Relaxed structures: In2Ga2As3Sb

In In2Ga2As3Sb, a fraction x of the Sb atoms was replaced by P. Every composition used one cell of 16 atoms with 2 of these sites, and the atoms and the lattice relaxed.

In2Ga2As3Sb (Cm), relaxed in PBEsol (VASP):
{"group": "Cm", "cell": {"a": 7.317, "b": 4.231, "c": 14.14, "beta": 100.02}, "sites": [["As", "2a", 0.0073, 0.5, 0.5222], ["As", "2a", 0.2495, 0, 0.7493], ["As", "2a", 0.4928, 0.5, 0.9775], ["Ga", "2a", 0.066, 0.5, 0.6991], ["Ga", "2a", 0.309, 0, 0.9263], ["In", "2a", 0.0552, 0, 0.1652], ["In", "2a", 0.3186, 0.5, 0.4562], ["Sb", "2a", 0.2516, 0.5, 0.2542]]}

In2Ga2As3P (Cm), relaxed in PBEsol (VASP):
{"group": "Cm", "cell": {"a": 7.127, "b": 4.122, "c": 13.705, "beta": 100.04}, "sites": [["As", "2a", 0.004, 0.5, 0.5119], ["As", "2a", 0.2503, 0, 0.7502], ["As", "2a", 0.4962, 0.5, 0.9895], ["Ga", "2a", 0.0646, 0.5, 0.6932], ["Ga", "2a", 0.3104, 0, 0.9324], ["In", "2a", 0.0618, 0, 0.1849], ["In", "2a", 0.3127, 0.5, 0.4378], ["P", "2a", 0.2501, 0.5, 0.25]]}
